Relaxed structures: Zr3O2

In Zr3O2, a fraction x of the O atoms was replaced by N. Every composition used one cell of 10 atoms with 4 of these sites, and the atoms and the lattice relaxed.

Zr3O2 (R-3c), relaxed in PBEsol (VASP):
{"group": "R-3c", "cell": {"a": 5.545, "c": 15.805}, "sites": [["O", "12c", 0, 0, 0.1626], ["Zr", "18e", 0, 0.3303, 0.25]]}

Zr6O3N (R3), relaxed in PBEsol (VASP):
{"group": "R3", "cell": {"a": 5.572, "c": 15.683}, "sites": [["N", "3a", 0, 0, 0.6627], ["O", "3a", 0, 0, 0.1626], ["O", "3a", 0, 0, 0.3368], ["O", "3a", 0, 0, 0.8388], ["Zr", "9b", 0.0002, 0.326, 0.7493], ["Zr", "9b", 0.0046, 0.6705, 0.2504]]}

Zr3ON (R3c), relaxed in PBEsol (VASP):
{"group": "R3c", "cell": {"a": 5.592, "c": 15.589}, "sites": [["N", "6a", 0, 0, 0.3375], ["O", "6a", 0, 0, 0.1615], ["Zr", "18b", 0.0075, 0.337, 0.917]]}

Zr6ON3 (R3), relaxed in PBEsol (VASP):
{"group": "R3", "cell": {"a": 5.6, "c": 15.569}, "sites": [["N", "3a", 0, 0, 0.1615], ["N", "3a", 0, 0, 0.3383], ["N", "3a", 0, 0, 0.6627], ["O", "3a", 0, 0, 0.8385], ["Zr", "9b", 0.0001, 0.6716, 0.749], ["Zr", "9b", 0.003, 0.3256, 0.2507]]}

Zr3N2 (R-3c), relaxed in r2SCAN (VASP):
{"group": "R-3c", "cell": {"a": 5.649, "c": 15.712}, "sites": [["N", "12c", 0, 0, 0.1615], ["Zr", "18e", 0, 0.3253, 0.25]]}
